Relaxed structures: Ni3Si

The amount of Au in strained Ni3Si was varied, by putting it in place of one Ni atom in cells of 32, 16 and 8 atoms. In each cell the atoms and the lattice normal to the strained plane relaxed.

Ni3Si (R-3m), under +1.2% of biaxial strain in the (111) plane, relaxed in PBEsol (VASP):
{"group": "R-3m", "cell": {"a": 4.953, "c": 5.949}, "sites": [["Ni", "9e", 0, 0.5, 0], ["Si", "3a", 0, 0, 0]]}

Au substituting for Ni in Ni3Si (R-3m), under +1.2% of biaxial strain in the (111) plane, 4.17% Au, relaxed in PBEsol (VASP):
{"group": "C2/m", "cell": {"a": 9.877, "b": 9.906, "c": 6.978, "beta": 90.43}, "sites": [["Au", "2b", 0, 0.5, 0], ["Ni", "2a", 0, 0, 0], ["Ni", "2c", 0, 0, 0.5], ["Ni", "2d", 0, 0.5, 0.5], ["Ni", "4e", 0.25, 0.25, 0], ["Ni", "4f", 0.25, 0.25, 0.5], ["Ni", "8j", 0.1246, 0.1246, 0.2513], ["Ni", "8j", 0.1247, 0.1246, 0.7489], ["Ni", "8j", 0.1274, 0.3722, 0.2572], ["Ni", "8j", 0.1276, 0.3725, 0.743], ["Si", "4g", 0, 0.2388, 0], ["Si", "4h", 0, 0.2499, 0.5], ["Si", "4i", 0.2389, 0, 0.0007], ["Si", "4i", 0.25, 0.5, 0.4999]]}

Au substituting for Ni in Ni3Si (R-3m), under +1.2% of biaxial strain in the (111) plane, 8.33% Au, relaxed in PBEsol (VASP):
{"group": "C2/m", "cell": {"a": 6.999, "b": 9.906, "c": 6.083, "beta": 124.88}, "sites": [["Au", "2d", 0, 0.5, 0.5], ["Ni", "2c", 0, 0, 0.5], ["Ni", "4e", 0.25, 0.25, 0], ["Ni", "8j", 0.1169, 0.1271, 0.2454], ["Ni", "8j", 0.1287, 0.3728, 0.2455], ["Si", "4h", 0, 0.239, 0.5], ["Si", "4i", 0.2386, 0, 0.9778]]}

Au substituting for Ni in Ni3Si (R-3m), under +1.2% of biaxial strain in the (111) plane, 16.7% Au, relaxed in PBEsol (VASP):
8
Lattice="-0.0246 2.8715 4.2347 2.4507 -1.4174 4.2122 2.5011 1.418 -4.2371" pbc="T T T"
Si 0.048 0.027 -0.016
Ni 1.279 2.161 -0.015
Ni 2.708 0.125 0.173
Ni 4.758 1.283 1.873
Si 2.466 1.385 2.093
Au 3.702 3.528 2.089
Ni 1.231 3.319 2.306
Ni 1.253 0.962 4.01
